Relaxed structures: Zr3Ga7

Films of Zr3Ga7 were cut with (100) or (110) faces. Each has the bulk's composition, and bare surfaces. Indices refer to the conventional cell of the ordered crystal (C2/m). On the cubic axes of the simpler crystal in which Ga and Zr aren't told apart, (100) is of the type {110} and (110) is of the type {511}. The in-plane lattice was held at the bulk's, and all atoms relaxed.

Zr3Ga7 (C2/m), relaxed in PBEsol (GPAW):
{"group": "C2/m", "cell": {"a": 15.225, "b": 3.969, "c": 5.754, "beta": 99.67}, "sites": [["Ga", "2c", 0, 0, 0.5], ["Ga", "4i", 0.0937, 0.5, 0.7936], ["Ga", "4i", 0.107, 0.5, 0.2838], ["Ga", "4i", 0.209, 0, 0.1045], ["Zr", "2a", 0, 0, 0], ["Zr", "4i", 0.184, 0, 0.5946]]}

The (100) surface of Zr3Ga7 (C2/m), 15.0 Å film, relaxed in r2SCAN (VASP):
20
Lattice="3.9924 0 0 0 5.7749 0 0 0 26.7871" pbc="T T F"
Ga 1.996 1.321 6.496
Zr 1.996 4.192 6.882
Ga 0 2.668 8.029
Ga 0 5.727 7.999
Ga 1.996 4.202 9.579
Zr 1.996 1.279 9.657
Ga 0 2.77 10.98
Ga 0 5.742 11.251
Zr 1.996 4.127 12.369
Ga 1.996 1.243 12.791
Ga 0 2.632 13.996
Zr 0 5.523 14.418
Ga 1.996 3.909 15.536
Ga 1.996 1.106 15.807
Zr 0 2.596 17.131
Ga 0 5.448 17.209
Ga 1.996 1.208 18.758
Ga 1.996 3.923 18.788
Zr 0 5.458 19.905
Ga 0 2.555 20.291

The (100) surface of Zr3Ga7 (C2/m), 15.0 Å film, relaxed in PBEsol (GPAW):
20
Lattice="3.9688 0 0 0 5.7544 0 0 0 26.7871" pbc="T T F"
Ga 1.984 1.31 6.536
Zr 1.984 4.174 6.925
Ga 0 2.667 8.08
Ga 0 5.684 8.063
Ga 1.984 4.187 9.614
Zr 1.984 1.277 9.686
Ga 0 2.742 11.026
Ga 0 5.695 11.25
Zr 1.984 4.112 12.39
Ga 1.984 1.232 12.782
Ga 0 2.63 14.005
Zr 0 5.504 14.397
Ga 1.984 3.921 15.538
Ga 1.984 1.12 15.761
Zr 0 2.585 17.101
Ga 0 5.43 17.173
Ga 1.984 1.195 18.707
Ga 1.984 3.932 18.724
Zr 0 5.442 19.862
Ga 0 2.551 20.252

The (110) surface of Zr3Ga7 (C2/m), 7.7 Å film, relaxed in r2SCAN (VASP):
20
Lattice="5.7749 -0.0005 0 -1.2925 7.8372 0 0 0 19.9532" pbc="T T F"
Ga -0.139 6.519 6.592
Ga 3.186 6.583 6.6
Ga 0 3.897 7.283
Zr 2.874 3.734 7.396
Ga 2.873 0.972 7.599
Zr -0.02 1.032 8.048
Zr 1.525 6.167 8.774
Ga 4.397 5.791 8.931
Ga 1.333 3.07 9.592
Ga 4.238 2.781 9.667
Ga 1.536 0.288 10.286
Ga 4.441 -0.001 10.361
Ga 0.085 5.115 11.022
Zr 2.957 4.739 11.179
Zr 0.019 2.038 11.905
Ga 2.901 2.097 12.354
Zr 1.608 7.172 12.557
Ga 4.482 7.009 12.67
Ga 1.296 4.323 13.353
Ga 4.621 4.388 13.361

The (110) surface of Zr3Ga7 (C2/m), 7.7 Å film, relaxed in PBEsol (GPAW):
20
Lattice="5.7544 0.0029 0 -1.2833 7.7619 0 0 0 19.9532" pbc="T T F"
Ga -0.085 6.524 6.607
Ga 3.178 6.521 6.606
Ga -0.009 3.858 7.284
Zr 2.86 3.717 7.413
Ga 2.863 0.982 7.66
Zr -0.024 1.025 8.064
Zr 1.531 6.099 8.789
Ga 4.388 5.741 8.928
Ga 1.34 3.037 9.594
Ga 4.23 2.773 9.664
Ga 1.526 0.27 10.289
Ga 4.416 0.006 10.359
Ga 0.084 5.064 11.025
Zr 2.942 4.706 11.164
Zr 0.025 2.015 11.889
Ga 2.893 2.061 12.293
Zr 1.613 7.088 12.54
Ga 4.482 6.947 12.669
Ga 1.295 4.284 13.348
Ga 4.558 4.281 13.346
